Relaxed structures: CdAlGaS4

A uniaxial stress strained CdAlGaS4 along [100]. Positive strain is tensile. Indices refer to the conventional cell of the ordered crystal (P2). On the tetragonal axes of the simpler crystal in which Al and Ga aren't told apart, [100] is of the type <100>. The atoms and the rest of the lattice relaxed, so that the only stress is the imposed one.

CdAlGaS4 (P2), -1% uniaxial strain along [100], relaxed in PBE (VASP):
{"group": "P2", "cell": {"a": 5.578, "b": 10.353, "c": 5.652, "beta": 90.05}, "sites": [["Al", "1a", 0, 0.5018, 0], ["Al", "1b", 0, 0.7496, 0.5], ["Cd", "1a", 0, 0.9974, 0], ["Cd", "1d", 0.5, 0.5003, 0.5], ["Ga", "1c", 0.5, 0.25, 0], ["Ga", "1d", 0.5, 0.9998, 0.5], ["S", "2e", 0.2213, 0.6348, 0.2355], ["S", "2e", 0.2314, 0.3677, 0.7764], ["S", "2e", 0.2653, 0.8627, 0.7243], ["S", "2e", 0.2704, 0.1353, 0.2667]]}

CdAlGaS4 (P2), +1% uniaxial strain along [100], relaxed in PBE (VASP):
{"group": "P2", "cell": {"a": 5.631, "b": 10.256, "c": 5.691, "beta": 90.03}, "sites": [["Al", "1a", 0, 0.5004, 0], ["Al", "1c", 0.5, 0.7498, 0], ["Cd", "1a", 0, 0.9995, 0], ["Cd", "1d", 0.5, 0.5024, 0.5], ["Ga", "1b", 0, 0.2504, 0.5], ["Ga", "1d", 0.5, 0.9982, 0.5], ["S", "2e", 0.2236, 0.3678, 0.2339], ["S", "2e", 0.2355, 0.6344, 0.7814], ["S", "2e", 0.2668, 0.1349, 0.7264], ["S", "2e", 0.2756, 0.8626, 0.2628]]}

CdAlGaS4 (P2), +2% uniaxial strain along [100], relaxed in PBE (VASP):
{"group": "P2", "cell": {"a": 5.621, "b": 10.208, "c": 5.747, "beta": 90.06}, "sites": [["Al", "1a", 0, 0.4997, 0], ["Al", "1c", 0.5, 0.7499, 0], ["Cd", "1a", 0, 0.0005, 0], ["Cd", "1d", 0.5, 0.5036, 0.5], ["Ga", "1b", 0, 0.2506, 0.5], ["Ga", "1d", 0.5, 0.9974, 0.5], ["S", "2e", 0.2235, 0.3678, 0.2351], ["S", "2e", 0.2355, 0.6341, 0.7828], ["S", "2e", 0.2667, 0.1346, 0.7249], ["S", "2e", 0.2757, 0.8625, 0.2616]]}

CdAlGaS4 (P2), +2% uniaxial strain along [100], other dimensions held, relaxed in PBE (VASP):
{"group": "P2", "cell": {"a": 5.638, "b": 10.303, "c": 5.747, "beta": 90.0}, "sites": [["Al", "1a", 0, 0.5001, 0], ["Al", "1c", 0.5, 0.2502, 0], ["Cd", "1a", 0, 0.9999, 0], ["Cd", "1d", 0.5, 0.4968, 0.5], ["Ga", "1b", 0, 0.7495, 0.5], ["Ga", "1d", 0.5, 0.0024, 0.5], ["S", "2e", 0.222, 0.6313, 0.7639], ["S", "2e", 0.2369, 0.3666, 0.216], ["S", "2e", 0.2653, 0.8661, 0.2762], ["S", "2e", 0.2772, 0.1366, 0.7393]]}
